Computed properties of MoAgPt (Cmmm)

MoAgPt was derived from MoPd2 (I4/mmm) by making a 1 + 1 superlattice of Pd and Pt (110) planes ({100} on the underlying cubic axes), then replacing Pd by Ag.

How was it computed?
We optimised the atoms and lattice with plane-wave r2SCAN, keeping the symmetry. For comparison we relaxed it with the hybrid HSE06 and PBEsol.

Computing times, on virtual CPUs of a shared AMD EPYC server
Method | k-points | One run
r2SCAN | 10×10×10 | 83 s on 1 CPU
PBEsol | 10×10×10 | 63 s on 1 CPU
r2SCAN+SOC | 10×10×10 | 88 s on 2 CPUs
HSE06 | 8×8×8 | 42 s on 8 CPUs
One run is the wall time to compute the 6-atom cell from scratch, at fixed geometry with those k-points, plus any analysis of its bands, orbitals and charges, which differs between methods.

A machine-learned potential finds that this structure, once disturbed, distorts and gains at least 5 meV per atom. HSE06 tends to make a metal's bands too wide and its moments too large, so a GGA is often nearer to measurement. The density of states is a broadened average over interpolated bands, and can be 20% or more from the value at the Fermi level itself.

Where are the atoms?
{"space_group": "Cmmm (No. 65)", "abc_angstrom": [3.941, 12.324, 3.91], "angles": [90, 90, 90], "sites": [["Mo", "2a", 0, 0, 0], ["Mo", "2c", 0, 0.5, 0.5], ["Pt", "4i", 0, 0.3444, 0], ["Ag", "4j", 0, 0.1684, 0.5]]}

What does the calculation predict?
Property | r2SCAN | HSE06 | PBEsol
Formation energy (eV/atom) | 0.103 | 0.150 | 0.076
Volume per atom (Å³) | 15.83 | 15.72 | 15.46
Bulk modulus (GPa) | 195 | 194 | 215
Density of states at E_F (states/eV per atom) | 0.71 | 0.56 | 0.75
Shear modulus (GPa) | 73 | 75 | 83
Debye temperature from elasticity (K) | 305 | 308 | 324

It has no band gap in r2SCAN, and the states at the Fermi level are mainly Mo d and Pt d. It has none in HSE06 either. The force field EAM disagrees on the shear modulus, giving 33 GPa.

What is known of its stability?
At 0 K, HSE06 finds it unstable, with imaginary vibration at the zone centre (down to 115i cm⁻¹). In r2SCAN it is unstable against its elements.